Computed properties of Ba4Se3S (Pm-3m)

This crystal was derived from BaS (Fm-3m) by replacing 75% of the S by Se in an ordered pattern.

Structure relaxed by PBE in the program VASP. Relaxed separately: the machine-learned potential PET-OMat-S and PBEsol+D3 (GPAW).

Computing times, on virtual CPUs of a shared server
Method | k-points | One run
PBE (VASP) | 4×4×4 | not given
PBEsol+D3 (GPAW) | 4×4×4 | 4.7 min on 2 CPUs
PET-OMat-S | n/a | 3.9 s on 1 CPU
One run is the wall time to compute the 8-atom cell from scratch, at fixed geometry with those k-points, plus any analysis of its bands, orbitals and charges, which differs between methods.

The formation energy's elemental references include the S8 molecule.

{"space_group": "Pm-3m (No. 221)", "abc_angstrom": [6.603, 6.603, 6.603], "angles": [90, 90, 90], "sites": [["Se", "3c", 0, 0.5, 0.5], ["S", "1a", 0, 0, 0], ["Ba", "3d", 0, 0, 0.5], ["Ba", "1b", 0.5, 0.5, 0.5]]}

Band gap (eV): PBE gives 2.06, PBEsol+D3 gives 1.78
Formation energy (eV/atom): PBE gives −2.084, PET-OMat-S gives −2.049, PBEsol+D3 gives −2.070
Volume per atom (Å³): PBE gives 35.99, PET-OMat-S gives 36.48, PBEsol+D3 gives 33.85
Mean static permittivity: PBE gives 15.8
Bulk modulus (GPa): PBE gives 37, PET-OMat-S gives 37, PBEsol+D3 gives 43
Harmonic-mean electron mass (m_e): PBE gives 0.427, PBEsol+D3 gives 0.379
Harmonic-mean hole mass (m_e): PBE gives 0.51, PBEsol+D3 gives 0.44
Mean electronic permittivity: PBE gives 5.11

In PBE the gap is direct in this ordered cell; the valence edge is mainly Se p; the conduction edge is mainly Ba d. The hybrid HSE06@PBE in the program GPAW has no result, as it didn't converge within the allowed steps.

At 0 K, PBE finds no imaginary vibration at the zone centre. Its PBE energy of mixing from BaS and BaSe in the Fm-3m structure is +9 meV/atom.